Ba5V3Ni2O15 (P-3m1)

The starting structure is that of BaVO3 (P-3m1), with the V on one of its sites replaced by Ni.

Method
VASP relaxed the atoms and the lattice in PBE+U, with PBE PAW potentials (O, V_pv, Ni_pv, Ba_sv_GW), a 520 eV cutoff, Gaussian smearing of 0.05 eV, U = 3.25 eV on V d, U = 6.2 eV on Ni d and 5×5×2 k-points along the computed cell's own vectors. r2SCAN was run once at that geometry, with no U, from the same starting spins. The spins are collinear and spin–orbit coupling is left out, so no moment has an orbital part. An atom's moment is the part within a sphere round it, so the atoms' moments needn't add up to the cell's. In a test, such moments on V to Ni lay typically 0.2 to 0.4 μB from measured ordered moments. In a test, a search of spin orders like the one below ended with antiparallel spins for three in four known antiferromagnets, and with parallel ones for seven in eight ferromagnets.

Computing times, on virtual CPUs of a shared Intel Xeon server
Method | k-points | Work | Runs | Total CPU time
PBE+U (VASP) | 5×5×2 | 1 cell of 25 atoms, relaxed | 10 | 7.6 h
r2SCAN (VASP) | 5×5×2 | 1 cell of 25 atoms, fixed geometry | 1 | 73 min
A total includes any relaxation, mostly from another method's geometry, and further runs for band edges, spin states, other properties or references, whose cells and meshes can differ.

In a metal, r2SCAN tends to overstate moments. The PBE+U formation energy is against the pure elements, each relaxed by the same method but with no U on V or Ni. It includes the fitted corrections of Wang et al. (2021) that the Materials Project uses: −0.687 eV for each O, −1.700 eV for each V and −2.541 eV for each Ni. In a test on known compounds, such values lay typically 0.05 eV per atom from measured enthalpies, and over 0.18 in one case of ten. It doesn't show whether the crystal is stable against other compounds.

Structure
The crystal is trigonal (P-3m1). Its 25-atom cell in POSCAR format:
Ba5V3Ni2O15
1.0
5.7535 0 0
-2.8768 4.9827 0
0 0 11.9305
O V Ni Ba
15 3 2 5
Direct
0.8512 0.1488 0.4008
0.8512 0.7024 0.4008
0.2976 0.1488 0.4008
0.7024 0.8512 0.5992
0.1488 0.2976 0.5992
0.1488 0.8512 0.5992
0.8411 0.1589 0.7918
0.8411 0.6822 0.7918
0.3178 0.1589 0.7918
0.6822 0.8411 0.2082
0.5 0 0
0 0.5 0
0.1589 0.3178 0.2082
0.1589 0.8411 0.2082
0.5 0.5 0
0 0 0.5
0 0 0.2768
0 0 0.7232
0.6667 0.3333 0.9064
0.3333 0.6667 0.0936
0.6667 0.3333 0.5928
0.3333 0.6667 0.4072
0.6667 0.3333 0.1924
0.3333 0.6667 0.8076
0 0 0

Spin moments in μB, in the same order of atoms:
PBE+U: 0.00 0.00 0.00 0.00 0.00 0.00 0.01 0.01 0.01 0.01 −0.18 −0.18 0.01 0.01 −0.18 0.00 0.06 0.06 1.72 1.72 0.00 0.00 0.00 0.00 0.00
r2SCAN: 0.00 0.00 0.00 0.00 0.00 0.00 0.02 0.02 0.02 0.02 −0.09 −0.09 0.02 0.02 −0.09 0.00 0.06 0.06 1.51 1.51 0.00 0.00 0.00 0.00 0.00

Results
Property | Method and value
Net spin moment of the 25-atom cell | PBE+U gives 3.00 μB, r2SCAN gives 3.00 μB
Formation energy | PBE+U gives −2.582 eV/atom
Volume | PBE+U gives 13.68 Å³ per atom

In PBE+U the state given has parallel spins, and no gap or one of under 0.1 eV. Its spins started with sizes of 3 μB on V and 3 μB on Ni. The crystal was first relaxed from a start with parallel spins, and one other pattern of signs was then tried at that geometry. The first state is the one given. The other had antiparallel spins that cancel, and lay 162 meV per atom of Ni above it. An order that wasn't tried may lie lower. The relaxation kept the symmetry of the atoms and their starting spins. Any distortions of under 0.02 Å were then averaged out.